Relaxed structures: NiGe

A uniaxial stress strained NiGe along [010]. Positive strain is tensile. The atoms and the rest of the lattice relaxed, so that the only stress is the imposed one.

NiGe (Pnma), -1% uniaxial strain along [010], relaxed in PBE (VASP):
{"group": "Pnma", "cell": {"a": 5.424, "b": 3.446, "c": 5.866}, "sites": [["Ge", "4c", 0.1899, 0.25, 0.4144], ["Ni", "4c", 0.0055, 0.25, 0.8099]]}

NiGe (Pnma), +1% uniaxial strain along [010], relaxed in PBE (VASP):
{"group": "Pnma", "cell": {"a": 5.379, "b": 3.516, "c": 5.826}, "sites": [["Ge", "4c", 0.1898, 0.25, 0.411], ["Ni", "4c", 0.0062, 0.25, 0.8094]]}

NiGe (Pnma), +2% uniaxial strain along [010], relaxed in PBE (VASP):
{"group": "Pnma", "cell": {"a": 5.357, "b": 3.551, "c": 5.805}, "sites": [["Ge", "4c", 0.1898, 0.25, 0.4092], ["Ni", "4c", 0.0065, 0.25, 0.8092]]}

NiGe (Pnma), +2% uniaxial strain along [010], other dimensions held, relaxed in PBE (VASP):
{"group": "Pnma", "cell": {"a": 5.4, "b": 3.551, "c": 5.846}, "sites": [["Ge", "4c", 0.1908, 0.25, 0.4103], ["Ni", "4c", 0.0056, 0.25, 0.8085]]}
